Relaxed structures: CuPt

Hydrostatic pressure was applied to CuPt. The atoms and the lattice relaxed at each pressure.

CuPt (P4/mmm), at 1.5 GPa, relaxed in PBE (GPAW):
{"group": "P4/mmm", "cell": {"a": 2.765, "c": 3.618}, "sites": [["Cu", "1d", 0.5, 0.5, 0.5], ["Pt", "1a", 0, 0, 0]]}

CuPt (P4/mmm), at 3 GPa, relaxed in PBE (GPAW):
{"group": "P4/mmm", "cell": {"a": 2.759, "c": 3.605}, "sites": [["Cu", "1d", 0.5, 0.5, 0.5], ["Pt", "1a", 0, 0, 0]]}

CuPt (P4/mmm), at 4.5 GPa, relaxed in PBE (GPAW):
{"group": "P4/mmm", "cell": {"a": 2.754, "c": 3.592}, "sites": [["Cu", "1d", 0.5, 0.5, 0.5], ["Pt", "1a", 0, 0, 0]]}

CuPt (P4/mmm), at 6 GPa, relaxed in PBE (GPAW):
{"group": "P4/mmm", "cell": {"a": 2.75, "c": 3.579}, "sites": [["Cu", "1d", 0.5, 0.5, 0.5], ["Pt", "1a", 0, 0, 0]]}
